Relaxed structures: BaSi2

Hydrostatic pressure was applied to BaSi2. The atoms and the lattice relaxed at each pressure.

BaSi2 (P-3m1), at 1 GPa, relaxed in PBEsol (GPAW):
{"group": "P-3m1", "cell": {"a": 4.031, "c": 5.161}, "sites": [["Ba", "1b", 0, 0, 0.5], ["Si", "2d", "1/3", "2/3", 0.0559]]}

BaSi2 (P-3m1), at 2 GPa, relaxed in PBEsol (GPAW):
{"group": "P-3m1", "cell": {"a": 4.016, "c": 5.117}, "sites": [["Ba", "1b", 0, 0, 0.5], ["Si", "2d", "1/3", "2/3", 0.0545]]}

BaSi2 (P-3m1), at 4 GPa, relaxed in PBEsol (GPAW):
{"group": "P-3m1", "cell": {"a": 3.989, "c": 5.038}, "sites": [["Ba", "1b", 0, 0, 0.5], ["Si", "2d", "1/3", "2/3", 0.0517]]}
